Relaxed structures: RbAu5

In RbAu5, a fraction x of the Rb atoms was replaced by Sr. Every composition used one cell of 12 atoms with 2 of these sites, and the atoms and the lattice relaxed.

RbAu5 (P6/mmm), relaxed in r2SCAN (our DFT code) (doubtful: the k-mesh, or the interpolation on it, may be too coarse):
{"group": "P6/mmm", "cell": {"a": 5.898, "c": 4.407}, "sites": [["Au", "2c", "1/3", "2/3", 0], ["Au", "3g", 0, 0.5, 0.5], ["Rb", "1a", 0, 0, 0]]}

RbAu5 (P6/mmm), relaxed in LDA (GPAW) (doubtful: the k-mesh, or the interpolation on it, may be too coarse):
{"group": "P6/mmm", "cell": {"a": 5.716, "c": 4.44}, "sites": [["Au", "2c", "1/3", "2/3", 0], ["Au", "3g", 0, 0.5, 0.5], ["Rb", "1a", 0, 0, 0]]}

RbSrAu10 (P6/mmm), relaxed in LDA (GPAW):
{"group": "P6/mmm", "cell": {"a": 5.615, "c": 9.071}, "sites": [["Au", "2c", "1/3", "2/3", 0], ["Au", "2d", "1/3", "2/3", 0.5], ["Au", "6i", 0, 0.5, 0.2496], ["Rb", "1b", 0, 0, 0.5], ["Sr", "1a", 0, 0, 0]]}
